Relaxed structures: HfO2

In HfO2, one O atom in 16 was replaced by C or N. All runs used one cell of 24 atoms, in which the atoms and the lattice relaxed.

C substituting for O in HfO2 (P42/mnm), 1 in 16, spin-polarized, relaxed in PBEsol (GPAW):
{"group": "Imm2", "cell": {"a": 6.836, "b": 12.904, "c": 6.94}, "sites": [["C", "2a", 0, 0, 0.2976], ["Hf", "2a", 0, 0, 0.9832], ["Hf", "2b", 0, 0.5, 0.9996], ["Hf", "4d", 0, 0.1291, 0.5099], ["Hf", "4d", 0, 0.2498, 0.006], ["Hf", "4d", 0, 0.3762, 0.4995], ["O", "2a", 0, 0, 0.6886], ["O", "2b", 0, 0.5, 0.3046], ["O", "2b", 0, 0.5, 0.6959], ["O", "4d", 0, 0.2505, 0.3076], ["O", "4d", 0, 0.2549, 0.6998], ["O", "8e", 0.1947, 0.3748, 0.0046], ["O", "8e", 0.195, 0.1255, 0.9917]]}

N substituting for O in HfO2 (P42/mnm), 1 in 16, spin-polarized, relaxed in PBEsol (GPAW):
{"group": "Imm2", "cell": {"a": 6.844, "b": 12.882, "c": 6.889}, "sites": [["Hf", "2a", 0, 0, 0.9939], ["Hf", "2b", 0, 0.5, 0.0001], ["Hf", "4d", 0, 0.1263, 0.5048], ["Hf", "4d", 0, 0.2497, 0.0023], ["Hf", "4d", 0, 0.3754, 0.5001], ["N", "2a", 0, 0, 0.3024], ["O", "2a", 0, 0, 0.6931], ["O", "2b", 0, 0.5, 0.3045], ["O", "2b", 0, 0.5, 0.6955], ["O", "4d", 0, 0.251, 0.3058], ["O", "4d", 0, 0.2533, 0.6983], ["O", "8e", 0.1949, 0.1253, 0.9964], ["O", "8e", 0.1956, 0.3755, 0.0006]]}
